Orthorhombic Ca6Pt5Au from first principles

The starting structure is a calculated one from the Alexandria database (agm006070705).

The geometry is from r2SCAN (our DFT code, 500 eV cutoff) under symmetry constraints. Values from PBEsol (our DFT code) and the machine-learned potential MACE-MPA-0 follow a separate relaxation.

Computing times, on virtual CPUs of a shared AMD EPYC server
Method | k-points | One run
r2SCAN (our DFT code) | 6×6×6 | 2.3 min on 1 CPU
r2SCAN (VASP) | 6×6×6 | not given
PBEsol (our DFT code) | 6×6×6 | 79 s on 1 CPU
r2SCAN+SOC (our DFT code) | 6×6×6 | 1.8 min on 4 CPUs
HSE06 (our DFT code) | 6×6×6 | 64 s on 12 CPUs
HISS (our DFT code) | 6×6×6 | 60 s on 12 CPUs
MACE-MPA-0 | n/a | under 1 s on 1 CPU
One run is the wall time to compute the 12-atom cell from scratch, at fixed geometry with those k-points, plus any analysis of its bands, orbitals and charges, which differs between methods.

The density of states is a broadened average over interpolated bands, and can be 20% or more from the value at the Fermi level itself.

{"space_group": "Immm (No. 71)", "abc_angstrom": [4.932, 6.983, 14.806], "angles": [90, 90, 90], "sites": [["Ca", "4g", 0, 0.2427, 0], ["Ca", "8l", 0, 0.2536, 0.3299], ["Pt", "2b", 0.5, 0, 0], ["Pt", "4i", 0, 0, 0.1662], ["Pt", "4j", 0, 0.5, 0.1633], ["Au", "2c", 0, 0, 0.5]]}

Property | Method and value
Formation energy (eV/atom) | r2SCAN gives −0.927, PBEsol gives −0.799, MACE-MPA-0 gives −0.868
Volume per atom (Å³) | r2SCAN gives 21.25, PBEsol gives 20.62, MACE-MPA-0 gives 21.56
Bulk modulus (GPa) | PBEsol gives 77, MACE-MPA-0 gives 71
Density of states within 0.4 eV of E_F (states/eV per atom) | r2SCAN gives 0.21, PBEsol gives 0.25
Shear modulus (GPa) | PBEsol gives 32, MACE-MPA-0 gives 26
Debye temperature from elasticity (K) | PBEsol gives 223, MACE-MPA-0 gives 203
Highest phonon at Γ (cm⁻¹) | PBEsol gives 238, MACE-MPA-0 gives 220

It has no band gap in r2SCAN. It has none in HSE06 or HISS either.

At 0 K, PBEsol finds no imaginary vibration at the zone centre.